Relaxed structures: MgZn3O4

The amount of Ag in MgZn3O4 was varied, by putting it in place of one Zn atom (site 4 of 6) in cells of 48 and 16 atoms. In each cell the atoms and the lattice relaxed.

Ag substituting for Zn (site 4 of 6) in MgZn3O4 (P3m1), 5.56% Ag, relaxed in r2SCAN (VASP):
{"group": "P31m", "cell": {"a": 5.65, "c": 20.842}, "sites": [["Ag", "1a", 0, 0, 0.5026], ["Mg", "1a", 0, 0, 0.0012], ["Mg", "2b", "1/3", "2/3", 0.0015], ["Mg", "3c", 0, 0.663, 0.6295], ["O", "1a", 0, 0, 0.154], ["O", "1a", 0, 0, 0.3924], ["O", "1a", 0, 0, 0.6547], ["O", "1a", 0, 0, 0.9065], ["O", "2b", "1/3", "2/3", 0.1518], ["O", "2b", "1/3", "2/3", 0.4037], ["O", "2b", "1/3", "2/3", 0.6576], ["O", "2b", "1/3", "2/3", 0.9065], ["O", "3c", 0, 0.6277, 0.5348], ["O", "3c", 0, 0.6628, 0.2766], ["O", "3c", 0, 0.6672, 0.0283], ["O", "3c", 0, 0.6681, 0.7812], ["Zn", "1a", 0, 0, 0.2501], ["Zn", "1a", 0, 0, 0.7508], ["Zn", "2b", "1/3", "2/3", 0.2468], ["Zn", "2b", "1/3", "2/3", 0.4988], ["Zn", "2b", "1/3", "2/3", 0.7524], ["Zn", "3c", 0, 0.6637, 0.372], ["Zn", "3c", 0, 0.667, 0.8766], ["Zn", "3c", 0, 0.6686, 0.1235]]}

Ag substituting for Zn (site 4 of 6) in MgZn3O4 (P3m1), 5.56% Ag, relaxed in PBEsol (VASP):
{"group": "P31m", "cell": {"a": 5.646, "c": 20.845}, "sites": [["Ag", "1a", 0, 0, 0.5033], ["Mg", "1a", 0, 0, 0.0011], ["Mg", "2b", "1/3", "2/3", 0.0014], ["Mg", "3c", 0, 0.6636, 0.6294], ["O", "1a", 0, 0, 0.154], ["O", "1a", 0, 0, 0.3938], ["O", "1a", 0, 0, 0.6551], ["O", "1a", 0, 0, 0.9061], ["O", "2b", "1/3", "2/3", 0.152], ["O", "2b", "1/3", "2/3", 0.4038], ["O", "2b", "1/3", "2/3", 0.6576], ["O", "2b", "1/3", "2/3", 0.9061], ["O", "3c", 0, 0.6297, 0.5344], ["O", "3c", 0, 0.6633, 0.2769], ["O", "3c", 0, 0.6671, 0.0285], ["O", "3c", 0, 0.6679, 0.781], ["Zn", "1a", 0, 0, 0.2499], ["Zn", "1a", 0, 0, 0.7507], ["Zn", "2b", "1/3", "2/3", 0.247], ["Zn", "2b", "1/3", "2/3", 0.4987], ["Zn", "2b", "1/3", "2/3", 0.7522], ["Zn", "3c", 0, 0.6644, 0.3724], ["Zn", "3c", 0, 0.667, 0.8762], ["Zn", "3c", 0, 0.6683, 0.1234]]}

Ag substituting for Zn (site 4 of 6) in MgZn3O4 (P3m1), 16.7% Ag, spin-polarized, relaxed in r2SCAN (VASP):
16
Lattice="3.258 0 0 -1.629 2.8215 0 0 0 21.3675" pbc="T T T"
O 0 1.881 1.953
Zn 1.629 0.941 2.575
O 1.629 0.941 4.567
Zn 0 1.881 5.176
O 0 1.881 7.159
Mg 1.629 0.941 7.72
O 1.629 0.941 9.702
Ag 0 1.881 10.798
O 0 1.881 13.025
Zn 1.629 0.941 13.61
O 1.629 0.941 15.603
Zn 0 1.881 16.198
O 0 1.881 18.191
Zn 1.629 0.941 18.794
O 1.629 0.941 20.782
Mg 0 1.881 21.339

Ag substituting for Zn (site 4 of 6) in MgZn3O4 (P3m1), 16.7% Ag, spin-polarized, relaxed in PBEsol (VASP):
16
Lattice="3.256 0 0 -1.628 2.8198 0 0 0 21.3357" pbc="T T T"
O 0 1.88 1.961
Zn 1.628 0.94 2.582
O 1.628 0.94 4.569
Zn 0 1.88 5.18
O 0 1.88 7.156
Mg 1.628 0.94 7.727
O 1.628 0.94 9.711
Ag 0 1.88 10.772
O 0 1.88 12.983
Zn 1.628 0.94 13.569
O 1.628 0.94 15.563
Zn 0 1.88 16.165
O 0 1.88 18.156
Zn 1.628 0.94 18.764
O 1.628 0.94 20.746
Mg 0 1.88 21.309
